Mg3Ni3VO8 (C2/m)

The starting structure is that of Mg3Ni3MnO8 (R-3m), with Mn replaced by V.

Method
VASP relaxed the atoms and the lattice in PBE+U, with PBE PAW potentials (O, Mg, V_pv, Ni_pv), a 520 eV cutoff, Gaussian smearing of 0.05 eV, U = 3.25 eV on V d, U = 6.2 eV on Ni d and 5×5×5 k-points along the computed cell's own vectors. r2SCAN was run once at that geometry, with no U, from the same starting spins. The spins are collinear and spin–orbit coupling is left out, so no moment has an orbital part. An atom's moment is the part within a sphere round it, so the atoms' moments needn't add up to the cell's. In a test, such moments on V to Ni lay typically 0.2 to 0.4 μB from measured ordered moments. In a test, a search of spin orders like the one below ended with antiparallel spins for three in four known antiferromagnets, and with parallel ones for seven in eight ferromagnets.

Computing times, on virtual CPUs of a shared Intel Xeon server
Method | k-points | Work | Runs | Total CPU time
PBE+U (VASP) | 5×5×5 | 1 cell of 15 atoms, relaxed | 18 | 6.3 h
r2SCAN (VASP) | 5×5×5 | 1 cell of 15 atoms, fixed geometry | 1 | 73 min
A total includes any relaxation, mostly from another method's geometry, and further runs for band edges, spin states, other properties or references, whose cells and meshes can differ.

The relaxed crystal lies within 0.1 Å of the higher symmetry R-3m. In a test of crystals so near a higher symmetry, about one in twenty had stopped over 1 meV per atom short of its minimum. The PBE+U formation energy is against the pure elements, each relaxed by the same method but with no U on V or Ni. It includes the fitted corrections of Wang et al. (2021) that the Materials Project uses: −0.687 eV for each O, −1.700 eV for each V and −2.541 eV for each Ni. In a test on known compounds, such values lay typically 0.05 eV per atom from measured enthalpies, and over 0.18 in one case of ten. It doesn't show whether the crystal is stable against other compounds.

Structure
The crystal is monoclinic, C2/m (No. 12), with a = 10.280 Å, b = 6.012 Å, c = 5.934 Å, β = 124.4°. These and the sites are of the conventional cell, and the computed one has 15 atoms.

Element | Site | Position | Spin moment in PBE+U (μB) | Spin moment in r2SCAN (μB)
O | 4i | 0.2501, 0, 0.7481 | 0.09 | 0.14
O | 4i | 0.2334, 0, 0.2348 | 0.07 | 0.11
O | 8j | 0.0010, 0.2329, 0.2302 | 0.05 | 0.09
Mg | 2b | 0, 1/2, 0 | 0.01 | 0.01
Mg | 4f | 1/4, 1/4, 1/2 | 0.01 | 0.01
V | 2a | 0, 0, 0 | 1.00 | 0.97
Ni | 2c | 0, 0, 1/2 | 1.78 | 1.66
Ni | 4e | 1/4, 1/4, 0 | 1.78 | 1.67

Results
Net spin moment of the 15-atom cell: PBE+U gives 7.00 μB, r2SCAN gives 7.00 μB
Formation energy: PBE+U gives −2.211 eV/atom
Volume: PBE+U gives 10.09 Å³ per atom

In PBE+U the state given has parallel spins, and a gap at the computed k-points. Its spins started with sizes of 3 μB on V and 1 μB on Ni. The crystal was first relaxed from a start with parallel spins, and two other patterns of signs were then tried at that geometry. The first state was taken further. The nearest other had antiparallel spins that don't cancel, with a net moment of 1.00 μB for this cell, and lay 3 meV per atom of Ni or V above it. So small a difference leaves the true order open. While the symmetry was kept, the lowest of these states had partly filled d levels and no gap. So it was relaxed again with no symmetry, which lets the d orbitals fill otherwise. That lowered it by 31 meV per atom, and gave the structure and values here. The orders weren't compared again. Any distortions of under 0.02 Å were then averaged out. The crystal started in the space group R-3m and ended in C2/m. That change may belong to this one state at 0 K, and need not be seen in a sample.